Trigonal Ti3AgTe6 from first principles

The starting structure is a calculated one from the Open Quantum Materials Database.

The geometry is from PBEsol (our DFT code, 420 eV cutoff) under symmetry constraints. Single-point runs followed with the hybrid HSE06 (our DFT code) and r2SCAN (VASP). Values from the machine-learned potential PET-OMAD-S follow a separate relaxation.

Computing times, on virtual CPUs of a shared AMD EPYC server
Method | k-points | One run
PBEsol (our DFT code) | 6×6×6 | 66 s on 1 CPU
r2SCAN (VASP) | 6×6×6 | not given
HSE06 (our DFT code) | 6×6×6 | 59 s on 12 CPUs
HSEsol (our DFT code) | 6×6×6 | 55 s on 12 CPUs
PET-OMAD-S | n/a | under 1 s on 1 CPU
One run is the wall time to compute the 10-atom cell from scratch, at fixed geometry with those k-points, plus any analysis of its bands, orbitals and charges, which differs between methods.

HSE06 tends to make a metal's bands too wide and its moments too large, so a GGA is often nearer to measurement. The density of states is a broadened average over interpolated bands, and can be 20% or more from the value at the Fermi level itself.

data_Ti3AgTe6
_symmetry_space_group_name_H-M 'R-3'
_symmetry_Int_Tables_number 148
_cell_length_a 6.553
_cell_length_b 6.553
_cell_length_c 20.349
_cell_angle_alpha 90
_cell_angle_beta 90
_cell_angle_gamma 120
loop_
_atom_site_label
_atom_site_fract_x
_atom_site_fract_y
_atom_site_fract_z
Ti1 0 0 0.5
Ti2 0 0 0.1611
Ag1 0 0 0
Te1 0.0148 0.3289 0.2495

At 0 K, PBEsol finds no imaginary vibration at the zone centre.

Property | Method and value
Formation energy (eV/atom) | PBEsol gives −0.606, PET-OMAD-S gives −0.606
Volume per atom (Å³) | PBEsol gives 25.23, PET-OMAD-S gives 25.19
Bulk modulus (GPa) | PBEsol gives 43, PET-OMAD-S gives 41
Density of states at E_F (states/eV per atom) | PBEsol gives 0.62, HSE06 gives 0.41, r2SCAN gives 0.54
Shear modulus (GPa) | PBEsol gives 24, PET-OMAD-S gives 21
Debye temperature from elasticity (K) | PBEsol gives 214, PET-OMAD-S gives 202
Highest phonon at Γ (cm⁻¹) | PBEsol gives 259, PET-OMAD-S gives 265

It has no band gap in PBEsol, and the states at the Fermi level are mainly Ti d. It has none in HSE06 or HSEsol either.